Trigonal YLuAg2Te4 from first principles

This crystal was modelled from LuAgTe2 (P-3m1) by making a 1 + 1 superlattice of Lu and Y (0001) planes.

The geometry is from HSE06 (VASP, 500 eV cutoff) under symmetry constraints. Single-point runs followed with SCAN (VASP). Values from r2SCAN (VASP) and the machine-learned potential PET-OMat-S follow a separate relaxation.

Computing times, on virtual CPUs of a shared AMD EPYC server
Method | k-points | One run
HSE06 (VASP) | 4×4×1 | not given
r2SCAN (VASP) | 7×7×2 | not given
SCAN (VASP) | 7×7×2 | not given
TASK (GPAW) | 7×7×2 | 3.5 min on 4 CPUs
B1WC (VASP) | 4×4×1 | not given
PET-OMat-S | n/a | under 1 s on 1 CPU
One run is the wall time to compute the 8-atom cell from scratch, at fixed geometry with those k-points, plus any analysis of its bands, orbitals and charges, which differs between methods. Semilocal runs correct the energies, forces and stresses of HSE06 (VASP) for a coarse k-mesh, and a single run's time leaves them out.

Spin-orbit coupling is left out of the properties listed below, though the crystal holds Te. The HSE06 k-mesh is coarse, which can put its gap about 0.05 eV off.

The crystal is trigonal (P-3m1). Its primitive cell in fractional coordinates:
a, b, c = 4.331, 4.331, 14.07 Å; α, β, γ = 90°, 90°, 120°
Ag 0 0 0.999
Ag 0 0 0.501
Te 0.3333 0.6667 0.1223
Te 0.3333 0.6667 0.6261
Te 0.6667 0.3333 0.3777
Te 0.6667 0.3333 0.8739
Y 0 0 0.25
Lu 0 0 0.75

Band gap (eV): HSE06 gives 1.25, r2SCAN gives 0.89, SCAN gives 0.84
Formation energy (eV/atom): HSE06 gives −1.084, r2SCAN gives −1.047, PET-OMat-S gives −0.881
Volume per atom (Å³): HSE06 gives 28.56, r2SCAN gives 28.48, PET-OMat-S gives 28.61
Bulk modulus (GPa): PET-OMat-S gives 46
Harmonic-mean electron mass (m_e): r2SCAN gives 0.555, SCAN gives 0.549
Harmonic-mean hole mass (m_e): r2SCAN gives 0.24, SCAN gives 0.23

In HSE06 the gap is indirect; the valence edge is mainly Te p. PBEsol in the program VASP disagrees on the band gap, giving 0.30 eV. All-electron LDA in the program FLEUR disagrees on the band gap, giving 0.49 eV.

At 0 K, PBEsol in the program VASP finds no imaginary vibration at the zone centre.